Computed properties of CaPdAgGa (R3m)

This crystal was built from CaPdCuGa (R3m) by replacing Cu by Ag.

Method
We optimised the atoms and lattice with plane-wave r2SCAN in our DFT code, keeping the symmetry. For comparison we relaxed it with PBEsol (our DFT code).

Computing times, on virtual CPUs of a shared AMD EPYC server
Method | k-points | One run
r2SCAN (our DFT code) | 12×12×12 | 91 s on 1 CPU
PBEsol (our DFT code) | 12×12×12 | 58 s on 1 CPU
TASK (VASP) | 12×12×12 | not given
r2SCAN+SOC (our DFT code) | 12×12×12 | 88 s on 2 CPUs
HSE06 (our DFT code) | 10×10×10 | 67 s on 8 CPUs
One run is the wall time to compute the 4-atom cell from scratch, at fixed geometry with those k-points, plus any analysis of its bands, orbitals and charges, which differs between methods.

The plasma energy is the unscreened one, from the bands' slopes on the Fermi surface, which was sampled on a fine grid of its own, and not on the k-mesh. It is not the plasmon's energy, which is shifted by transitions between bands. Among metals that have been measured, Drude fits to optical data mostly come within 10% of such values for simple and noble metals. They are up to about 40% lower for transition metals and their compounds, and lower still for strongly correlated ones. The mean over directions is a root mean square, and can be far from the value in any one direction: here the values in the basal plane and along c differ by a factor of up to 1.7. The resistivity is only the part that phonons cause in a perfect, ordered crystal, by the Boltzmann equation with harmonic phonons and no thermal expansion. In tests, half of 74 compounds measured 1.1 to 2 times r2SCAN's value, or 1.2 to 2.1 times PBEsol's, in part from their defects. A quarter measured more, carbides often several times as much, and a few about a third less than was computed. The mean over directions is the inverse of the mean conductivity, and is near a polycrystal's value.

Structure
Trigonal, R3m (No. 160, hexagonal axes), with a = 4.437 Å, c = 14.739 Å
Ca 3a (0, 0, 0.0039)
Ag 3a (0, 0, 0.2096)
Ga 3a (0, 0, 0.4795)
Pd 3a (0, 0, 0.8011)

Properties
Property | r2SCAN | PBEsol
Formation energy (eV/atom) | −0.500 | −0.486
Volume per atom (Å³) | 20.94 | 20.33
Resistivity from phonons at 300 K (mean over directions), in μΩ cm | 17.9 | 16.2
Drude plasma energy (mean over directions), in eV | 6.40 | 6.42

It has no band gap in r2SCAN. It has none in HSE06 either.

Stability
At 0 K, r2SCAN finds no imaginary vibration in a supercell of 256 atoms.